Computed properties of V5CrMn6 (Immm)

The starting structure is a calculated one from the Alexandria database (agm006115139).

We optimised the atoms and lattice with plane-wave r2SCAN in VASP, keeping the symmetry. We then ran LDA (VASP) on the result. For comparison we relaxed it with PBEsol (GPAW) and the machine-learned potential MACE-MPA-0.

Computing times, on virtual CPUs of a shared Intel Xeon server
Method | k-points | One run
r2SCAN (VASP) | 7×7×7 | not given
r2SCAN (GPAW) | 7×7×7 | 14 min on 8 CPUs
PBEsol (GPAW) | 7×7×7 | 5.6 min on 8 CPUs
LDA (VASP) | 7×7×7 | not given
SCAN+rVV10 (VASP) | 7×7×7 | not given
MACE-MPA-0 | n/a | under 1 s on 1 CPU
One run is the wall time to compute the 12-atom cell from scratch, at fixed geometry with those k-points, plus any analysis of its bands, orbitals and charges, which differs between methods.

The properties listed below are for a state with no moment on Cr or Mn. The formation energy's elemental references include antiferromagnetic fcc Mn. The density of states is a broadened average over interpolated bands, and can be 20% or more from the value at the Fermi level itself.

data_V5CrMn6
_symmetry_space_group_name_H-M 'Immm'
_symmetry_Int_Tables_number 71
_cell_length_a 4.027
_cell_length_b 5.687
_cell_length_c 12.062
_cell_angle_alpha 90
_cell_angle_beta 90
_cell_angle_gamma 90
loop_
_atom_site_label
_atom_site_fract_x
_atom_site_fract_y
_atom_site_fract_z
V1 0 0 0
V2 0 0 0.3347
V3 0.5 0 0.1671
Cr1 0 0.5 0
Mn1 0 0.248 0.5
Mn2 0 0.2512 0.1655

At 0 K, MACE-MPA-0 finds no imaginary vibration in a supercell of 48 atoms.

Method | Formation energy (eV/atom) | Volume per atom (Å³) | Bulk modulus (GPa) | Density of states within 0.4 eV of E_F (states/eV per atom)
r2SCAN | −0.059 | 11.51 | n/a | 0.57
PBEsol | −0.263 | 11.40 | n/a | 0.71
MACE-MPA-0 | −0.260 | 11.85 | 222 | n/a
LDA | n/a | n/a | n/a | 0.77

It has no band gap in r2SCAN, and the states at the Fermi level are mainly Mn d and V d.